Relaxed structures: Mg2YPd

Films of Mg2YPd with (001) faces were cut to different thicknesses. Each has the bulk's composition, and bare surfaces. Indices refer to the conventional cell of the ordered crystal (Cmcm). The in-plane lattice was held at the bulk's, and all atoms relaxed.

Mg2YPd (Cmcm), relaxed in PBEsol:
{"group": "Cmcm", "cell": {"a": 4.145, "b": 10.053, "c": 8.249}, "sites": [["Mg", "8f", 0, 0.3513, 0.554], ["Pd", "4c", 0, 0.2313, 0.25], ["Y", "4c", 0, 0.0609, 0.75]]}

The (001) surface of Mg2YPd (Cmcm), 4.1 Å film, relaxed in r2SCAN:
4
Lattice="5.4869 -0.0009 0 -1.5955 3.869 0 0 0 16.2329" pbc="T T F"
Mg 0.623 2.52 6.602
Pd 2.124 0.876 8.116
Y 3.313 3.63 8.116
Mg 0.623 2.52 9.631

The (001) surface of Mg2YPd (Cmcm), 4.1 Å film, relaxed in PBEsol:
4
Lattice="5.437 0.0006 0 -1.58 3.8315 0 0 0 16.2329" pbc="T T F"
Mg 0.616 2.495 6.584
Pd 2.113 0.871 8.116
Y 3.281 3.594 8.116
Mg 0.616 2.495 9.648

The (001) surface of Mg2YPd (Cmcm), 8.2 Å film, relaxed in r2SCAN:
8
Lattice="5.4869 -0.0009 0 -1.5955 3.869 0 0 0 20.3573" pbc="T T F"
Mg 0.69 2.548 6.558
Pd 2.186 0.901 8.041
Y 3.357 3.648 8.196
Mg 0.621 2.52 9.753
Mg 3.27 1.349 10.604
Y 0.535 0.221 12.161
Pd 1.706 2.967 12.316
Mg 3.201 1.32 13.799

The (001) surface of Mg2YPd (Cmcm), 8.2 Å film, relaxed in PBEsol:
8
Lattice="5.437 0.0006 0 -1.58 3.8315 0 0 0 20.3573" pbc="T T F"
Mg 0.669 2.518 6.565
Pd 2.171 0.895 8.061
Y 3.319 3.61 8.212
Mg 0.606 2.491 9.752
Mg 3.251 1.341 10.605
Y 0.538 0.222 12.145
Pd 1.686 2.937 12.297
Mg 3.188 1.314 13.792

The (001) surface of Mg2YPd (Cmcm), 12.4 Å film, relaxed in r2SCAN:
12
Lattice="5.4869 -0.0009 0 -1.5955 3.869 0 0 0 24.4817" pbc="T T F"
Mg 0.675 2.542 6.555
Pd 2.164 0.893 8.029
Y 3.329 3.636 8.213
Mg 0.594 2.508 9.743
Mg 3.249 1.34 10.614
Y 0.522 0.215 12.241
Pd 1.706 2.967 12.241
Mg 3.249 1.34 13.868
Mg 0.594 2.508 14.739
Y 3.329 3.636 16.269
Pd 2.164 0.893 16.453
Mg 0.675 2.542 17.926

The (001) surface of Mg2YPd (Cmcm), 12.4 Å film, relaxed in PBEsol:
12
Lattice="5.437 0.0006 0 -1.58 3.8315 0 0 0 24.4817" pbc="T T F"
Mg 0.653 2.511 6.568
Pd 2.152 0.888 8.054
Y 3.293 3.6 8.232
Mg 0.583 2.482 9.754
Mg 3.234 1.334 10.622
Y 0.529 0.218 12.241
Pd 1.692 2.939 12.241
Mg 3.234 1.334 13.86
Mg 0.583 2.482 14.728
Y 3.293 3.6 16.25
Pd 2.152 0.888 16.428
Mg 0.653 2.511 17.914

The (001) surface of Mg2YPd (Cmcm), 16.5 Å film, relaxed in r2SCAN:
16
Lattice="5.4869 -0.0009 0 -1.5955 3.869 0 0 0 28.6062" pbc="T T F"
Mg 0.696 2.55 6.541
Pd 2.194 0.905 8.015
Y 3.351 3.645 8.186
Mg 0.622 2.52 9.729
Mg 3.279 1.352 10.608
Pd 1.734 2.978 12.219
Y 0.555 0.229 12.276
Mg 3.277 1.352 13.859
Mg 0.614 2.517 14.747
Y 3.337 3.639 16.33
Pd 2.158 0.89 16.387
Mg 0.612 2.516 17.999
Mg 3.269 1.348 18.877
Y 0.54 0.223 20.421
Pd 1.698 2.964 20.591
Mg 3.196 1.318 22.065

The (001) surface of Mg2YPd (Cmcm), 16.5 Å film, relaxed in PBEsol:
16
Lattice="5.437 0.0006 0 -1.58 3.8315 0 0 0 28.6062" pbc="T T F"
Mg 0.671 2.518 6.563
Pd 2.18 0.899 8.049
Y 3.314 3.608 8.214
Mg 0.61 2.493 9.748
Mg 3.264 1.346 10.624
Pd 1.718 2.95 12.229
Y 0.561 0.231 12.286
Mg 3.259 1.344 13.862
Mg 0.598 2.488 14.744
Y 3.296 3.601 16.321
Pd 2.139 0.882 16.377
Mg 0.593 2.486 17.982
Mg 3.247 1.339 18.858
Y 0.543 0.224 20.393
Pd 1.677 2.933 20.557
Mg 3.186 1.314 22.043
